Relaxed structures: Pd3Ni2

One point defect at a time was put into Pd3Ni2: Pd vacancy (next to 6 Ni and 6 Pd); Ni-on-Pd antisite (next to 6 Ni and 6 Pd). The perfect cell has 30 atoms. Its lattice was held, and the atoms relaxed.

Pd3Ni2 (C2/c), spin-polarized, relaxed in PBEsol:
{"group": "C2/c", "cell": {"a": 4.601, "b": 13.145, "c": 4.603, "beta": 110.22}, "sites": [["Ni", "4e", 0, 0.0504, 0.75], ["Ni", "4e", 0, 0.3509, 0.25], ["Pd", "4e", 0, 0.1456, 0.25], ["Pd", "4e", 0, 0.2469, 0.75], ["Pd", "4e", 0, 0.4532, 0.75]]}

A neutral Pd vacancy (next to 6 Ni and 6 Pd) in Pd3Ni2 (C2/c), 30-atom cell, spin-polarized, relaxed in PBEsol:
29
Lattice="6.1898 0 -4.3227 -0.7115 -6.5723 -4.3191 -0.7115 6.5723 -4.3191" pbc="T T T"
Ni 4.414 -0.661 -11.899
Pd 3.536 -1.92 -9.754
Pd 1.151 -0.674 -9.733
Ni 3.545 0.657 -9.706
Pd 3.646 3.256 -9.75
Pd 5.077 -4.67 -7.57
Pd 2.781 -3.253 -7.561
Ni 0.5 -1.946 -7.552
Ni 5.062 -1.946 -7.569
Ni 2.781 -0.65 -7.561
Pd 0.497 0.635 -7.564
Pd 5.064 0.635 -7.557
Pd 2.781 1.973 -7.561
Pd 5.149 3.391 -7.648
Ni 2.781 4.599 -7.561
Ni 1.99 -4.625 -5.395
Pd -0.314 -3.318 -5.399
Pd 2.026 -1.92 -5.367
Pd 4.41 -0.674 -5.388
Pd -0.314 -0.628 -5.399
Ni 2.017 0.657 -5.415
Ni -0.314 1.936 -5.399
Ni 4.282 1.947 -5.407
Pd 1.915 3.256 -5.371
Pd 1.124 -3.181 -3.154
Ni 1.147 -0.661 -3.222
Pd 3.492 0.577 -3.241
Pd 1.195 1.902 -3.232
Ni 0.397 0.648 -1.08

A neutral Pd vacancy (next to 6 Ni and 6 Pd) in Pd3Ni2 (C2/c), 30-atom cell, spin-polarized, relaxed in r2SCAN:
29
Lattice="6.2675 0 -4.3795 -0.7199 -6.6025 -4.3751 -0.7199 6.6025 -4.3751" pbc="T T T"
Ni 4.439 -0.662 -12.046
Pd 3.579 -1.912 -9.892
Pd 1.178 -0.68 -9.861
Pd 3.671 3.252 -9.861
Ni 3.6 0.668 -9.826
Pd 2.816 -3.27 -7.659
Ni 0.507 -1.966 -7.652
Ni 5.125 -1.966 -7.666
Ni 2.816 -0.67 -7.659
Pd 0.492 0.624 -7.699
Pd 2.816 1.949 -7.659
Pd 5.212 3.417 -7.744
Ni 2.816 4.619 -7.659
Pd 5.155 -4.692 -7.65
Pd 5.14 0.624 -7.619
Ni 2.003 -4.631 -5.47
Pd -0.318 -3.322 -5.469
Pd 4.454 -0.68 -5.457
Pd -0.318 -0.614 -5.469
Ni 2.032 0.668 -5.492
Ni -0.318 1.954 -5.469
Ni 4.349 1.971 -5.473
Pd 1.961 3.252 -5.457
Pd 2.053 -1.912 -5.426
Ni 1.194 -0.662 -3.272
Pd 3.536 0.594 -3.284
Pd 1.197 1.91 -3.293
Pd 1.14 -3.186 -3.199
Ni 0.402 0.645 -1.094

A neutral Ni-on-Pd antisite (next to 6 Ni and 6 Pd) in Pd3Ni2 (C2/c), 30-atom cell, spin-polarized, relaxed in PBEsol:
30
Lattice="6.1898 0 -4.3227 -0.7115 -6.5723 -4.3191 -0.7115 6.5723 -4.3191" pbc="T T T"
Ni 4.409 -0.676 -11.921
Pd 3.562 -1.914 -9.736
Pd 1.217 -0.643 -9.721
Ni 3.557 0.662 -9.718
Pd 3.619 3.26 -9.74
Pd 5.076 -4.675 -7.572
Pd 2.781 -3.25 -7.561
Ni 0.474 -1.95 -7.573
Ni 2.781 -0.652 -7.561
Pd 0.495 0.633 -7.555
Pd 5.066 0.633 -7.566
Pd 2.781 1.955 -7.561
Pd 5.118 3.358 -7.607
Ni 2.781 4.605 -7.561
Ni 5.088 -1.95 -7.548
Ni 1.993 -4.614 -5.395
Pd -0.314 -3.33 -5.399
Pd 1.999 -1.914 -5.385
Pd -0.314 -0.614 -5.399
Pd 4.344 -0.643 -5.4
Ni 2.005 0.662 -5.403
Ni -0.314 1.971 -5.399
Ni 4.279 1.958 -5.407
Pd 1.942 3.26 -5.381
Ni -0.314 4.653 -5.399
Pd 1.154 -3.215 -3.195
Ni 1.152 -0.676 -3.2
Pd 3.492 0.59 -3.241
Pd 1.197 1.897 -3.23
Ni 0.397 0.621 -1.08

A neutral Ni-on-Pd antisite (next to 6 Ni and 6 Pd) in Pd3Ni2 (C2/c), 30-atom cell, spin-polarized, relaxed in r2SCAN:
30
Lattice="6.2675 0 -4.3795 -0.7199 -6.6025 -4.3751 -0.7199 6.6025 -4.3751" pbc="T T T"
Ni 4.469 -0.67 -12.097
Pd 3.612 -1.909 -9.873
Pd 3.654 3.252 -9.868
Pd 1.248 -0.653 -9.822
Ni 3.596 0.672 -9.838
Pd 5.138 -4.719 -7.682
Pd 2.816 -3.269 -7.659
Ni 0.496 -1.965 -7.661
Ni 5.136 -1.965 -7.657
Ni 2.816 -0.662 -7.659
Pd 5.13 0.643 -7.677
Pd 2.816 1.968 -7.659
Pd 5.212 3.399 -7.734
Ni 2.816 4.602 -7.659
Pd 0.503 0.643 -7.641
Ni 2.015 -4.635 -5.463
Pd -0.318 -3.346 -5.469
Pd 4.385 -0.653 -5.496
Pd -0.318 -0.615 -5.469
Ni 2.036 0.672 -5.48
Ni -0.318 1.995 -5.469
Ni 4.337 1.967 -5.48
Pd 1.978 3.252 -5.45
Ni -0.318 4.718 -5.469
Pd 2.021 -1.909 -5.445
Pd 3.536 0.564 -3.284
Pd 1.214 1.884 -3.26
Pd 1.141 -3.203 -3.209
Ni 1.163 -0.67 -3.221
Ni 0.402 0.612 -1.094
